Relaxed structures: PdSe

Films of PdSe with (101) faces were cut to different thicknesses. Each has the bulk's composition, and bare surfaces. The in-plane lattice was held at the bulk's, and all atoms relaxed.

PdSe (P42/mmc), relaxed in r2SCAN:
{"group": "P4_2/mmc", "cell": {"a": 3.674, "c": 6.481}, "sites": [["Pd", "2c", 0, 0.5, 0], ["Se", "2e", 0, 0, 0.25]]}

The (101) surface of PdSe (P42/mmc), 6.3 Å film, relaxed in r2SCAN:
8
Lattice="7.4507 0 0 0 3.6739 0 0 0 17.7602" pbc="T T F"
Se 4.004 0 6.618
Pd 1.81 0 7.46
Pd 5.325 1.837 7.575
Se 6.866 0 8.03
Se 2.553 0 9.73
Pd 4.094 1.837 10.185
Pd 0.158 0 10.3
Se 5.415 0 11.142

The (101) surface of PdSe (P42/mmc), 6.3 Å film, relaxed in PBEsol:
8
Lattice="7.3753 0 0 0 3.6531 0 0 0 17.7602" pbc="T T F"
Se 3.775 0 6.637
Pd 5.112 1.827 7.543
Pd 1.695 0 7.685
Se 6.639 0 7.925
Se 2.684 0 9.836
Pd 0.253 0 10.075
Pd 4.211 1.827 10.217
Se 5.548 0 11.123

The (101) surface of PdSe (P42/mmc), 9.5 Å film, relaxed in r2SCAN:
12
Lattice="7.4507 0 0 0 3.6739 0 0 0 20.9336" pbc="T T F"
Se 4.015 0 6.603
Pd 1.8 0 7.418
Pd 5.348 1.837 7.529
Se 6.864 0 8.09
Se 2.371 0 9.709
Pd 0.07 0 10.467
Pd 3.795 1.837 10.467
Se 5.22 0 11.225
Se 0.727 0 12.843
Pd 2.242 1.837 13.404
Pd 5.791 0 13.516
Se 3.576 0 14.331

The (101) surface of PdSe (P42/mmc), 9.5 Å film, relaxed in PBEsol:
12
Lattice="7.3753 0 0 0 3.6531 0 0 0 20.9336" pbc="T T F"
Se 3.869 0 6.685
Pd 1.665 0 7.477
Pd 5.165 1.827 7.643
Se 6.681 0 8.136
Se 2.345 0 9.723
Pd 0.069 0 10.467
Pd 3.757 1.827 10.467
Se 5.169 0 11.21
Se 0.833 0 12.797
Pd 2.349 1.827 13.291
Pd 5.849 0 13.457
Se 3.645 0 14.248

The (101) surface of PdSe (P42/mmc), 12.7 Å film, relaxed in r2SCAN:
16
Lattice="7.4507 0 0 0 3.6739 0 0 0 24.1071" pbc="T T F"
Se 4.009 0 6.612
Pd 1.781 0 7.388
Pd 5.325 1.837 7.576
Se 6.863 0 8.099
Se 2.392 0 9.672
Pd 3.885 1.837 10.261
Pd 0.069 0 10.457
Se 5.206 0 11.22
Se 0.557 0 12.887
Pd 5.694 0 13.65
Pd 1.878 1.837 13.846
Se 3.371 0 14.435
Se 6.351 0 16.008
Pd 0.438 1.837 16.531
Pd 3.982 0 16.719
Se 1.754 0 17.495

The (101) surface of PdSe (P42/mmc), 12.7 Å film, relaxed in PBEsol:
16
Lattice="7.3753 0 0 0 3.6531 0 0 0 24.1071" pbc="T T F"
Se 3.96 0 6.686
Pd 1.737 0 7.428
Pd 5.248 1.827 7.655
Se 6.779 0 8.139
Se 2.393 0 9.692
Pd 3.882 1.827 10.233
Pd 0.091 0 10.471
Se 5.167 0 11.219
Se 0.538 0 12.888
Pd 5.614 0 13.636
Pd 1.822 1.827 13.874
Se 3.311 0 14.415
Se 6.301 0 15.968
Pd 0.456 1.827 16.452
Pd 3.968 0 16.679
Se 1.745 0 17.421
